Trigonal Zn5S2SeTe2 from first principles

This crystal was derived from Cd5S2SeTe2 (R3m; itself made from CdS by substitution) by replacing Cd by Zn.

Structure relaxed by PBEsol in the program VASP. Relaxed separately: the machine-learned potential MACE-MPA-0.

Computing times, on virtual CPUs of a shared server
Method | k-points | One run
PBEsol (VASP) | 7×7×7 | 4.4 min on 2 CPUs
MACE-MPA-0 | n/a | under 1 s on 1 CPU
One run is the wall time to compute the 10-atom cell from scratch, at fixed geometry with those k-points, plus any analysis of its bands, orbitals and charges, which differs between methods.

Spin-orbit coupling is left out of the properties listed below, though the crystal holds Te. The formation energy's elemental references include the S8 molecule.

Property | PBEsol | MACE-MPA-0
Band gap (eV) | 0.27 | n/a
Formation energy (eV/atom) | −0.559 | −0.609
Volume per atom (Å³) | 23.24 | 24.71
Bulk modulus (GPa) | n/a | 49

The PBEsol gap is so narrow that the bands may be crossed or inverted. The force field Stillinger-Weber disagrees on the bulk modulus, giving 96 GPa.

At 0 K, MACE-MPA-0 finds no imaginary vibration in a supercell of 40 atoms.

The crystal is trigonal (R3m). Its primitive cell in extended XYZ format, in Å:
10
Lattice="2.0182 -3.4956 0 -4.0364 0 0 2.0182 -1.1652 -16.4741" pbc="T T T"
S -2.018 -1.165 -13.916
S 0 -2.33 -10.936
Se 0 -2.33 -0.56
Zn -2.018 -1.165 -16.24
Zn 0 -2.33 -13.264
Zn 2.018 -3.496 -10.283
Zn -2.018 -1.165 -6.62
Zn 0 -2.33 -2.984
Te 2.018 -3.496 -7.661
Te -2.018 -1.165 -4.026